Relaxed structures: Nb4CN3

In Nb4CN3, one C atom in 4 was replaced by H or Se. All runs used one cell of 32 atoms, in which the atoms and the lattice relaxed.

Nb4CN3 (Cmm2), relaxed in LDA (Quantum ESPRESSO):
{"group": "Cmm2", "cell": {"a": 5.662, "b": 5.885, "c": 5.092}, "sites": [["C", "2b", 0, 0.5, 0.8362], ["N", "2a", 0, 0, 0.8328], ["N", "4e", 0, 0.2497, 0.332], ["Nb", "4c", 0.25, 0.25, 0.6669], ["Nb", "4d", 0.2494, 0.5, 0.1666]]}

H substituting for C in Nb4CN3 (Cmm2), 1 in 4, relaxed in LDA (Quantum ESPRESSO):
{"group": "Fmm2", "cell": {"a": 11.405, "b": 11.705, "c": 10.15}, "sites": [["C", "4a", 0, 0, 0.8324], ["C", "8b", 0.25, 0.25, 0.3346], ["H", "4a", 0, 0, 0.3255], ["N", "8c", 0, 0.1241, 0.0856], ["N", "8c", 0, 0.1251, 0.5823], ["N", "8c", 0, 0.2484, 0.3338], ["N", "8d", 0.2486, 0, 0.8337], ["N", "16e", 0.25, 0.1249, 0.0835], ["Nb", "8d", 0.1243, 0, 0.6663], ["Nb", "8d", 0.1273, 0, 0.166], ["Nb", "16e", 0.1246, 0.125, 0.9171], ["Nb", "16e", 0.1246, 0.2494, 0.1672], ["Nb", "16e", 0.1276, 0.1252, 0.4166]]}

Se substituting for C in Nb4CN3 (Cmm2), 1 in 4, relaxed in LDA (Quantum ESPRESSO):
{"group": "Fmm2", "cell": {"a": 11.501, "b": 11.881, "c": 10.294}, "sites": [["C", "4a", 0, 0, 0.8298], ["C", "8b", 0.25, 0.25, 0.331], ["N", "8c", 0, 0.1236, 0.0823], ["N", "8c", 0, 0.1286, 0.5858], ["N", "8c", 0, 0.2494, 0.835], ["N", "8d", 0.247, 0, 0.8322], ["N", "16e", 0.2495, 0.1268, 0.5848], ["Nb", "8d", 0.1232, 0, 0.6667], ["Nb", "8d", 0.1321, 0, 0.1543], ["Nb", "16e", 0.1238, 0.1241, 0.9148], ["Nb", "16e", 0.1246, 0.2485, 0.1682], ["Nb", "16e", 0.1318, 0.1339, 0.423], ["Se", "4a", 0, 0, 0.3325]]}
